RbLaHfZrO6 (Cm)

RbLaHfZrO6 was built from KLaZr2O6 (Cm; itself made from BaTiO3 by substitution) by replacing K by Rb, then making a 1 + 1 superlattice of Zr and Hf (100) planes (on the ordered crystal's own axes).

VASP relaxed the cell in PBE, with PBE PAW potentials (O, Rb_sv, Zr_sv, La, Hf_pv), a 520 eV cutoff, Gaussian smearing of 0.02 eV. That geometry also served for the hybrid HSE06@PBE (GPAW). A copy was also relaxed with the machine-learned potential SevenNet-0.

Computing times, on virtual CPUs of a shared server
Method | k-points | One run
PBE (VASP) | 6×6×3 | not given
HSE06@PBE (GPAW) | 4×4×2 | 4.3 min on 4 CPUs
SevenNet-0 | n/a | under 1 s on 1 CPU
One run is the wall time to compute the 10-atom cell from scratch, at fixed geometry with those k-points, plus any analysis of its bands, orbitals and charges, which differs between methods.

A machine-learned potential finds that this structure, once disturbed, distorts and gains at least 16 meV per atom.

data_RbLaHfZrO6
_symmetry_space_group_name_H-M 'Cm'
_symmetry_Int_Tables_number 8
_cell_length_a 5.91
_cell_length_b 5.863
_cell_length_c 8.352
_cell_angle_alpha 90
_cell_angle_beta 90.02
_cell_angle_gamma 90
loop_
_atom_site_label
_atom_site_fract_x
_atom_site_fract_y
_atom_site_fract_z
O1 0.2635 0.2545 0.7833
O2 0.5071 0 0.5048
O3 0.2651 0.2555 0.2197
O4 0.5312 0 0.0015
Rb1 0.0035 0 0.5052
Hf1 0.5004 0 0.7527
Zr1 0.5005 0 0.2564
La1 0.958 0 0.0024

Property | PBE | HSE06@PBE | SevenNet-0
Band gap (eV) | 3.22 | 5.25 | n/a
Formation energy (eV/atom) | −3.242 | n/a | −3.231
Volume per atom (Å³) | 14.47 | n/a | 14.59
Harmonic-mean hole mass (m_e) | 1.44 | n/a | n/a

In PBE the gap is indirect; the valence edge is mainly O p; the conduction edge is mainly Zr d. mBJ in the program VASP has no result, as it failed a test of convergence.

At 0 K, SevenNet-0 finds a vibration that is very soft or unstable.